Relaxed structures: Ti3Pt2NiSi3

One point defect at a time was put into Ti3Pt2NiSi3: Si vacancy (next to 2 Ni, 2 Pt and 6 Ti); Pt vacancy; Ti-on-Pt antisite. The perfect cell has 36 atoms. Its lattice was held, and the atoms relaxed.

A neutral Si vacancy (next to 2 Ni, 2 Pt and 6 Ti) in Ti3Pt2NiSi3 (Imm2), 36-atom cell, relaxed in r2SCAN:
{"group": "Fmm2", "cell": {"a": 8.139, "b": 24.419, "c": 11.577}, "sites": [["Ni", "8c", 0, 0.2495, 0.1238], ["Ni", "8d", 0.2373, 0, 0.3723], ["Pt", "8c", 0, 0.0826, 0.1271], ["Pt", "8c", 0, 0.0827, 0.6267], ["Pt", "16e", 0.2491, 0.1668, 0.3743], ["Si", "4a", 0, 0, 0.4996], ["Si", "8b", 0.25, 0.25, 0.2457], ["Si", "8c", 0, 0.1677, 0.9992], ["Si", "8c", 0, 0.1681, 0.5019], ["Si", "16e", 0.2471, 0.0801, 0.7528], ["Ti", "4a", 0, 0, 0.2637], ["Ti", "4a", 0, 0, 0.7689], ["Ti", "8b", 0.25, 0.25, 0.0084], ["Ti", "8c", 0, 0.1679, 0.2417], ["Ti", "8c", 0, 0.1697, 0.7442], ["Ti", "16e", 0.2493, 0.0795, 0.4955]]}

A neutral Si vacancy (next to 2 Ni, 2 Pt and 6 Ti) in Ti3Pt2NiSi3 (Imm2), 36-atom cell, relaxed in PBEsol:
{"group": "Fmm2", "cell": {"a": 8.101, "b": 24.303, "c": 11.53}, "sites": [["Ni", "8c", 0, 0.2494, 0.1237], ["Ni", "8d", 0.2382, 0, 0.3727], ["Pt", "8c", 0, 0.0822, 0.1267], ["Pt", "8c", 0, 0.0827, 0.6266], ["Pt", "16e", 0.2491, 0.1668, 0.3742], ["Si", "4a", 0, 0, 0.4996], ["Si", "8b", 0.25, 0.25, 0.2453], ["Si", "8c", 0, 0.1677, 0.9996], ["Si", "8c", 0, 0.1682, 0.5021], ["Si", "16e", 0.2473, 0.0801, 0.7528], ["Ti", "4a", 0, 0, 0.2641], ["Ti", "4a", 0, 0, 0.7682], ["Ti", "8b", 0.25, 0.25, 0.0083], ["Ti", "8c", 0, 0.1678, 0.2416], ["Ti", "8c", 0, 0.1698, 0.7442], ["Ti", "16e", 0.2495, 0.0796, 0.4955]]}

A neutral Si vacancy (next to 2 Ni, 2 Pt and 6 Ti) in Ti3Pt2NiSi3 (Imm2), 36-atom cell, relaxed in r2SCAN+rVV10:
{"group": "Fmm2", "cell": {"a": 8.121, "b": 24.363, "c": 11.553}, "sites": [["Ni", "8c", 0, 0.2494, 0.1237], ["Ni", "8d", 0.2375, 0, 0.3726], ["Pt", "8c", 0, 0.0823, 0.1268], ["Pt", "8c", 0, 0.0827, 0.6267], ["Pt", "16e", 0.249, 0.1668, 0.3742], ["Si", "4a", 0, 0, 0.4998], ["Si", "8b", 0.25, 0.25, 0.2456], ["Si", "8c", 0, 0.1677, 0.9992], ["Si", "8c", 0, 0.1681, 0.5019], ["Si", "16e", 0.2471, 0.0801, 0.7528], ["Ti", "4a", 0, 0, 0.2639], ["Ti", "4a", 0, 0, 0.7695], ["Ti", "8b", 0.25, 0.25, 0.0084], ["Ti", "8c", 0, 0.1678, 0.2415], ["Ti", "8c", 0, 0.1697, 0.7442], ["Ti", "16e", 0.2494, 0.0794, 0.4954]]}

A neutral Pt vacancy in Ti3Pt2NiSi3 (Imm2), 36-atom cell, relaxed in r2SCAN:
35
Lattice="4.0696 0 -5.7887 4.0696 0 5.7887 4.0696 -12.2094 0" pbc="T T T"
Pt 8.14 -10.192 -4.346
Pt 4.088 -2.062 -4.34
Ti 8.128 -8.056 -2.957
Si 6.104 -6.049 -2.99
Si 6.104 -10.239 -2.866
Si 6.104 -2.029 -2.887
Ti 3.84 -4.123 -2.755
Ti 4.085 -0.016 -2.79
Pt 6.104 -8.12 -1.456
Pt 6.104 -4.079 -1.464
Ni 2.035 -0.045 -1.443
Ni 6.104 -0.007 -1.449
Ti 2.035 -2.261 -0.207
Ti 6.104 -10.247 -0.07
Ti 10.174 -10.233 -0.068
Ti 6.104 -1.955 -0.076
Si 4.052 -8.054 0.032
Si 8.156 -8.054 0.032
Ti 2.035 -5.858 -0.044
Si 4.031 -0.041 -0.042
Ti 6.104 -6.109 0.085
Si 4.098 -4.126 0.068
Si 8.111 -4.126 0.068
Pt 8.139 -10.192 1.442
Pt 4.051 -2.062 1.449
Ni 4.062 -6.068 1.453
Ni 8.146 -6.068 1.453
Ti 8.151 -8.056 2.832
Si 6.104 -6.103 2.818
Si 6.104 -10.202 2.927
Si 6.104 -1.974 2.903
Ti 4.299 -4.123 3.034
Ti 4.054 -0.016 2.999
Pt 6.104 -8.072 4.354
Si 4.108 -0.041 5.746

A neutral Pt vacancy in Ti3Pt2NiSi3 (Imm2), 36-atom cell, relaxed in PBEsol:
35
Lattice="4.0503 0 -5.765 4.0503 0 5.765 4.0503 -12.1515 0" pbc="T T T"
Pt 8.101 -10.143 -4.329
Pt 4.07 -2.054 -4.322
Si 6.075 -6.02 -2.982
Si 6.075 -10.193 -2.851
Ti 8.09 -8.017 -2.944
Si 6.075 -2.016 -2.871
Ti 4.064 -0.017 -2.778
Ti 3.819 -4.103 -2.739
Pt 6.075 -4.06 -1.459
Pt 6.075 -8.08 -1.449
Ni 2.025 -0.048 -1.437
Ni 6.075 -0.007 -1.442
Ti 2.025 -2.252 -0.209
Ti 6.075 -10.199 -0.07
Ti 10.126 -10.184 -0.068
Ti 2.025 -5.828 -0.051
Ti 6.075 -1.949 -0.073
Si 4.034 -8.014 0.035
Si 8.117 -8.014 0.035
Si 4.013 -0.041 -0.045
Ti 6.075 -6.079 0.086
Si 4.075 -4.106 0.062
Si 8.076 -4.106 0.062
Pt 8.1 -10.143 1.436
Ni 4.042 -6.037 1.447
Ni 8.109 -6.037 1.447
Pt 4.031 -2.054 1.443
Ti 8.111 -8.017 2.821
Si 6.075 -6.07 2.808
Si 6.075 -10.155 2.917
Si 6.075 -1.972 2.892
Ti 4.282 -4.103 3.026
Ti 4.036 -0.017 2.987
Pt 6.075 -8.034 4.336
Si 4.088 -0.041 5.72

A neutral Pt vacancy in Ti3Pt2NiSi3 (Imm2), 36-atom cell, relaxed in r2SCAN+rVV10:
35
Lattice="4.0603 0 -5.7764 4.0603 0 5.7764 4.0603 -12.1814 0" pbc="T T T"
Pt 8.121 -10.168 -4.337
Pt 4.079 -2.058 -4.33
Ti 8.109 -8.037 -2.95
Si 6.09 -6.035 -2.985
Si 6.09 -10.216 -2.86
Si 6.09 -2.024 -2.881
Ti 4.076 -0.016 -2.783
Ti 3.829 -4.114 -2.747
Pt 6.09 -8.101 -1.453
Pt 6.09 -4.069 -1.462
Ni 2.03 -0.046 -1.44
Ni 6.09 -0.007 -1.446
Ti 2.03 -2.257 -0.208
Ti 6.09 -10.223 -0.07
Ti 10.151 -10.21 -0.069
Ti 6.09 -1.95 -0.076
Si 4.043 -8.035 0.033
Si 8.138 -8.035 0.033
Ti 2.03 -5.843 -0.047
Si 4.021 -0.041 -0.042
Ti 6.09 -6.095 0.086
Si 4.088 -4.116 0.067
Si 8.093 -4.116 0.067
Pt 8.12 -10.168 1.439
Pt 4.042 -2.058 1.446
Ni 4.053 -6.054 1.45
Ni 8.128 -6.054 1.45
Ti 8.132 -8.037 2.826
Si 6.09 -6.089 2.813
Si 6.09 -10.179 2.921
Si 6.09 -1.97 2.897
Ti 4.292 -4.114 3.03
Ti 4.045 -0.016 2.993
Pt 6.09 -8.055 4.345
Si 4.1 -0.041 5.734

A neutral Ti-on-Pt antisite in Ti3Pt2NiSi3 (Imm2), 36-atom cell, spin-polarized, relaxed in r2SCAN:
36
Lattice="4.0696 0 -5.7887 4.0696 0 5.7887 4.0696 -12.2094 0" pbc="T T T"
Ti 6.104 -6.129 -5.608
Pt 8.138 -10.188 -4.348
Pt 4.073 -1.989 -4.345
Ti 8.139 -8.08 -2.954
Ti 4.071 -4.145 -2.965
Si 6.104 -10.215 -2.876
Si 6.104 -6.119 -2.912
Si 6.104 -1.979 -2.863
Ti 8.141 -12.201 -2.793
Ni 6.104 -12.167 -1.457
Ni 10.174 -12.197 -1.453
Pt 6.104 -4.079 -1.451
Pt 6.104 -8.133 -1.449
Si 8.149 -12.193 -0.058
Ti 6.104 -10.244 -0.064
Ti 10.174 -10.227 -0.07
Ti 6.104 -1.953 -0.063
Ti 2.035 -1.921 -0.074
Si 4.077 -8.098 0.023
Si 8.132 -8.098 0.023
Ti 6.104 -6.124 0.11
Si 4.09 -4.142 0.052
Si 8.119 -4.142 0.052
Pt 8.14 -10.188 1.441
Pt 4.067 -1.989 1.443
Ni 4.076 -6.152 1.456
Ni 8.132 -6.152 1.456
Ti 8.139 -8.08 2.835
Si 6.104 -6.106 2.795
Ti 4.068 -4.145 2.824
Si 6.104 -10.216 2.912
Si 6.104 -1.978 2.941
Ti 8.137 -12.201 2.996
Pt 6.104 -8.122 4.347
Ti 6.104 -4.108 4.367
Si 8.129 -12.193 5.731

A neutral Ti-on-Pt antisite in Ti3Pt2NiSi3 (Imm2), 36-atom cell, spin-polarized, relaxed in PBEsol:
36
Lattice="4.0503 0 -5.765 4.0503 0 5.765 4.0503 -12.1515 0" pbc="T T T"
Ti 6.075 -6.084 -5.59
Pt 8.099 -10.14 -4.33
Pt 4.053 -1.983 -4.33
Si 6.075 -10.168 -2.862
Ti 8.1 -8.041 -2.94
Si 6.075 -6.086 -2.906
Ti 4.038 -4.127 -2.944
Si 6.075 -1.973 -2.852
Ti 8.102 -12.146 -2.783
Ni 6.075 -12.112 -1.452
Ni 10.126 -12.14 -1.449
Pt 6.075 -8.093 -1.442
Pt 6.075 -4.059 -1.445
Si 8.109 -12.137 -0.063
Ti 6.075 -10.195 -0.062
Ti 10.126 -10.179 -0.069
Ti 2.025 -1.922 -0.084
Ti 6.075 -1.945 -0.066
Si 4.055 -8.056 0.025
Si 8.095 -8.056 0.025
Ti 6.075 -6.093 0.108
Si 4.067 -4.124 0.053
Si 8.083 -4.124 0.053
Pt 8.102 -10.14 1.435
Pt 4.047 -1.983 1.435
Ni 4.058 -6.12 1.451
Ni 8.093 -6.12 1.451
Ti 8.101 -8.041 2.825
Si 6.075 -6.073 2.785
Ti 4.062 -4.127 2.821
Si 6.075 -10.167 2.903
Si 6.075 -1.977 2.932
Ti 8.099 -12.146 2.982
Pt 6.075 -8.079 4.331
Ti 6.075 -4.09 4.352
Si 8.093 -12.137 5.702

A neutral Ti-on-Pt antisite in Ti3Pt2NiSi3 (Imm2), 36-atom cell, spin-polarized, relaxed in r2SCAN+rVV10:
36
Lattice="4.0603 0 -5.7764 4.0603 0 5.7764 4.0603 -12.1814 0" pbc="T T T"
Ti 6.09 -6.113 -5.6
Pt 8.12 -10.165 -4.339
Pt 4.063 -1.986 -4.336
Ti 4.061 -4.137 -2.957
Si 6.09 -10.192 -2.87
Ti 8.121 -8.061 -2.948
Si 6.09 -6.105 -2.908
Si 6.09 -1.975 -2.857
Ti 8.122 -12.173 -2.787
Ni 10.151 -12.17 -1.45
Ni 6.09 -12.139 -1.454
Pt 6.09 -8.115 -1.446
Pt 6.09 -4.07 -1.447
Si 8.13 -12.166 -0.059
Ti 6.09 -10.221 -0.064
Ti 10.151 -10.205 -0.07
Ti 2.03 -1.918 -0.073
Ti 6.09 -1.949 -0.064
Si 4.067 -8.079 0.023
Si 8.114 -8.079 0.023
Ti 6.09 -6.11 0.11
Si 4.079 -4.133 0.052
Si 8.102 -4.133 0.052
Pt 8.122 -10.165 1.438
Pt 4.058 -1.986 1.44
Ni 4.067 -6.137 1.453
Ni 8.114 -6.137 1.453
Ti 8.12 -8.061 2.829
Si 6.09 -6.091 2.792
Ti 4.059 -4.137 2.819
Si 6.09 -10.193 2.906
Si 6.09 -1.972 2.934
Ti 8.119 -12.173 2.99
Pt 6.09 -8.104 4.338
Ti 6.09 -4.096 4.358
Si 8.111 -12.166 5.718
